Crystal record: ZnZr3N4 (I4/mmm)

ZnZr3N4 was modelled from MgZr3N4 (I4/mmm) by replacing Mg by Zn.

Method
We optimised the atoms and lattice with plane-wave r2SCAN in our DFT code, keeping the symmetry. For comparison we relaxed it with PBEsol (our DFT code) and the machine-learned potential MACE-MPA-0.

Computing times, on virtual CPUs of a shared AMD EPYC server
Method | k-points | One run
r2SCAN (our DFT code) | 12×12×12 | 95 s on 1 CPU
PBEsol (our DFT code) | 12×12×12 | 79 s on 1 CPU
OFR2 (VASP) | 12×12×12 | not given
r2SCAN+D3(BJ)+SOC (our DFT code) | 12×12×12 | 94 s on 2 CPUs
HSE06 (our DFT code) | 10×10×10 | 44 s on 8 CPUs
MACE-MPA-0 | n/a | under 1 s on 1 CPU
One run is the wall time to compute the 8-atom cell from scratch, at fixed geometry with those k-points, plus any analysis of its bands, orbitals and charges, which differs between methods.

The resistivity is only the part that phonons cause in a perfect, ordered crystal, by the Boltzmann equation with harmonic phonons and no thermal expansion. In tests, half of 74 compounds measured 1.1 to 2 times r2SCAN's value, or 1.2 to 2.1 times PBEsol's, in part from their defects. A quarter measured more, carbides often several times as much, and a few about a third less than was computed. The mean over directions is the inverse of the mean conductivity, and is near a polycrystal's value.

Structure
data_ZnZr3N4
_symmetry_space_group_name_H-M 'I4/mmm'
_symmetry_Int_Tables_number 139
_cell_length_a 4.521
_cell_length_b 4.521
_cell_length_c 9.154
_cell_angle_alpha 90
_cell_angle_beta 90
_cell_angle_gamma 90
loop_
_atom_site_label
_atom_site_fract_x
_atom_site_fract_y
_atom_site_fract_z
N1 0 0.5 0
N2 0 0 0.2492
Zn1 0 0 0
Zr1 0 0 0.5
Zr2 0 0.5 0.25

Stability
At 0 K, r2SCAN finds no imaginary vibration in a supercell of 512 atoms.

Properties
Method | Formation energy (eV/atom) | Volume per atom (Å³) | Resistivity from phonons at 300 K (mean over directions), in μΩ cm | Bulk modulus (GPa)
r2SCAN | −1.497 | 11.69 | 32.2 | n/a
PBEsol | −1.444 | 11.47 | 25.9 | 247
MACE-MPA-0 | −1.292 | 11.73 | n/a | 207

It has no band gap in r2SCAN, and the states at the Fermi level are mainly Zr d. It has none in HSE06 either. Local-orbital LDA in the program SIESTA disagrees on the formation energy, giving −1.960 eV/atom.